Relaxed structures: BiAsSe3

In BiAsSe3, every As atom was replaced by P or Sb. Each began in the structure of BiAsSe3, and the atoms and the lattice relaxed within its symmetry.

BiAsSe3 (P21/m), unstable to distortion according to a learned potential, relaxed in PBEsol (VASP):
{"group": "P2_1/m", "cell": {"a": 6.461, "b": 3.914, "c": 10.498, "beta": 96.91}, "sites": [["As", "2e", 0.2635, 0.75, 0.4951], ["Bi", "2e", 0.169, 0.75, 0.1394], ["Se", "2e", 0.0609, 0.25, 0.3406], ["Se", "2e", 0.2517, 0.25, 0.9523], ["Se", "2e", 0.4381, 0.25, 0.642]]}

BiAsSe3 (P21/m), unstable to distortion according to a learned potential, relaxed in SCAN+rVV10 (VASP):
{"group": "P2_1/m", "cell": {"a": 6.568, "b": 3.925, "c": 10.512, "beta": 97.46}, "sites": [["As", "2e", 0.266, 0.75, 0.4987], ["Bi", "2e", 0.1578, 0.75, 0.1422], ["Se", "2e", 0.0579, 0.25, 0.3459], ["Se", "2e", 0.2544, 0.25, 0.9603], ["Se", "2e", 0.4446, 0.25, 0.6441]]}

BiAsSe3 (P21/m), unstable to distortion according to a learned potential, relaxed in AM05 (SIESTA):
{"group": "P2_1/m", "cell": {"a": 6.656, "b": 3.963, "c": 10.586, "beta": 97.57}, "sites": [["As", "2e", 0.2669, 0.75, 0.4976], ["Bi", "2e", 0.1604, 0.75, 0.1423], ["Se", "2e", 0.0587, 0.25, 0.3445], ["Se", "2e", 0.2514, 0.25, 0.9598], ["Se", "2e", 0.4456, 0.25, 0.6443]]}

BiPSe3 (P21/m), unstable to distortion according to a learned potential, relaxed in PBEsol (VASP):
{"group": "P2_1/m", "cell": {"a": 5.955, "b": 3.82, "c": 10.786, "beta": 94.8}, "sites": [["Bi", "2e", 0.2152, 0.75, 0.1324], ["P", "2e", 0.2587, 0.75, 0.4781], ["Se", "2e", 0.0815, 0.25, 0.3298], ["Se", "2e", 0.2466, 0.25, 0.9359], ["Se", "2e", 0.4094, 0.25, 0.622]]}

BiPSe3 (P21/m), unstable to distortion according to a learned potential, relaxed in SCAN+rVV10 (VASP):
{"group": "P2_1/m", "cell": {"a": 5.998, "b": 3.847, "c": 11.066, "beta": 95.99}, "sites": [["Bi", "2e", 0.214, 0.75, 0.13], ["P", "2e", 0.2603, 0.75, 0.4676], ["Se", "2e", 0.0872, 0.25, 0.3204], ["Se", "2e", 0.243, 0.25, 0.9382], ["Se", "2e", 0.4079, 0.25, 0.6161]]}

BiPSe3 (P21/m), unstable to distortion according to a learned potential, relaxed in AM05 (SIESTA):
{"group": "P2_1/m", "cell": {"a": 6.142, "b": 3.86, "c": 10.839, "beta": 95.18}, "sites": [["Bi", "2e", 0.2, 0.75, 0.1357], ["P", "2e", 0.2619, 0.75, 0.4824], ["Se", "2e", 0.0759, 0.25, 0.3359], ["Se", "2e", 0.2485, 0.25, 0.9409], ["Se", "2e", 0.4174, 0.25, 0.625]]}

BiSbSe3 (P21/m), relaxed in r2SCAN (VASP):
{"group": "P2_1/m", "cell": {"a": 7.021, "b": 4.089, "c": 10.822, "beta": 98.85}, "sites": [["Bi", "2e", 0.1465, 0.75, 0.1388], ["Sb", "2e", 0.2618, 0.75, 0.4993], ["Se", "2e", 0.0569, 0.25, 0.3312], ["Se", "2e", 0.2365, 0.25, 0.9675], ["Se", "2e", 0.4582, 0.25, 0.6492]]}

BiSbSe3 (P21/m), relaxed in PBEsol (VASP):
{"group": "P2_1/m", "cell": {"a": 6.92, "b": 4.049, "c": 10.578, "beta": 98.94}, "sites": [["Bi", "2e", 0.1513, 0.75, 0.1391], ["Sb", "2e", 0.2612, 0.75, 0.5038], ["Se", "2e", 0.0532, 0.25, 0.3333], ["Se", "2e", 0.2437, 0.25, 0.966], ["Se", "2e", 0.4593, 0.25, 0.657]]}

BiSbSe3 (P21/m), relaxed in AM05 (SIESTA):
{"group": "P2_1/m", "cell": {"a": 7.076, "b": 4.091, "c": 10.649, "beta": 98.77}, "sites": [["Bi", "2e", 0.1492, 0.75, 0.1406], ["Sb", "2e", 0.2643, 0.75, 0.5072], ["Se", "2e", 0.0553, 0.25, 0.3373], ["Se", "2e", 0.2399, 0.25, 0.9675], ["Se", "2e", 0.4627, 0.25, 0.6583]]}

BiPSe3 (P21/m), held on the lattice of BiAsSe3, relaxed in r2SCAN (VASP):
{"group": "P2_1/m", "cell": {"a": 6.556, "b": 3.952, "c": 10.805, "beta": 97.03}, "sites": [["Bi", "2e", 0.1784, 0.75, 0.1345], ["P", "2e", 0.2786, 0.75, 0.4741], ["Se", "2e", 0.0901, 0.25, 0.3348], ["Se", "2e", 0.2347, 0.25, 0.9449], ["Se", "2e", 0.4319, 0.25, 0.6245]]}

BiPSe3 (P21/m), held on the lattice of BiAsSe3, relaxed in PBEsol (VASP):
{"group": "P2_1/m", "cell": {"a": 6.465, "b": 3.914, "c": 10.497, "beta": 96.94}, "sites": [["Bi", "2e", 0.1743, 0.75, 0.1389], ["P", "2e", 0.2732, 0.75, 0.4857], ["Se", "2e", 0.078, 0.25, 0.3449], ["Se", "2e", 0.2463, 0.25, 0.9476], ["Se", "2e", 0.4385, 0.25, 0.6304]]}

BiPSe3 (P21/m), held on the lattice of BiAsSe3, relaxed in SCAN+rVV10 (VASP):
{"group": "P2_1/m", "cell": {"a": 6.566, "b": 3.925, "c": 10.514, "beta": 97.47}, "sites": [["Bi", "2e", 0.1805, 0.75, 0.1343], ["P", "2e", 0.2762, 0.75, 0.4773], ["Se", "2e", 0.0846, 0.25, 0.3387], ["Se", "2e", 0.2393, 0.25, 0.9421], ["Se", "2e", 0.4424, 0.25, 0.6308]]}

BiPSe3 (P21/m), held on the lattice of BiAsSe3, relaxed in AM05 (SIESTA):
{"group": "P2_1/m", "cell": {"a": 6.658, "b": 3.964, "c": 10.591, "beta": 97.64}, "sites": [["Bi", "2e", 0.1648, 0.75, 0.1425], ["P", "2e", 0.2758, 0.75, 0.4883], ["Se", "2e", 0.0761, 0.25, 0.3501], ["Se", "2e", 0.2473, 0.25, 0.9562], ["Se", "2e", 0.4468, 0.25, 0.6322]]}
